Relaxed structures: WN

In WN, one W atom in 16 (site 2 of 2) was replaced by Nb or In. All runs used one cell of 32 atoms, in which the atoms and the lattice relaxed.

Nb substituting for W (site 2 of 2) in WN (P63/mmc), 1 in 16, relaxed in PBE (Quantum ESPRESSO):
{"group": "P-3m1", "cell": {"a": 5.722, "c": 11.626}, "sites": [["N", "2d", "1/3", "2/3", 0.6303], ["N", "2d", "1/3", "2/3", 0.8696], ["N", "6i", 0.1667, 0.3335, 0.1301], ["N", "6i", 0.1677, 0.3355, 0.3685], ["Nb", "1b", 0, 0, 0.5], ["W", "1a", 0, 0, 0], ["W", "2c", 0, 0, 0.2501], ["W", "3e", 0, 0.5, 0], ["W", "3f", 0, 0.5, 0.5], ["W", "6i", 0.0002, 0.5001, 0.2497]]}

In substituting for W (site 2 of 2) in WN (P63/mmc), 1 in 16, relaxed in PBE (Quantum ESPRESSO):
{"group": "P-3m1", "cell": {"a": 5.726, "c": 11.807}, "sites": [["In", "1b", 0, 0, 0.5], ["N", "2d", "1/3", "2/3", 0.6331], ["N", "2d", "1/3", "2/3", 0.8708], ["N", "6i", 0.1668, 0.3335, 0.1278], ["N", "6i", 0.1727, 0.3455, 0.3575], ["W", "1a", 0, 0, 0], ["W", "2c", 0, 0, 0.2461], ["W", "3e", 0, 0.5, 0], ["W", "3f", 0, 0.5, 0.5], ["W", "6i", 0.0023, 0.5012, 0.2454]]}
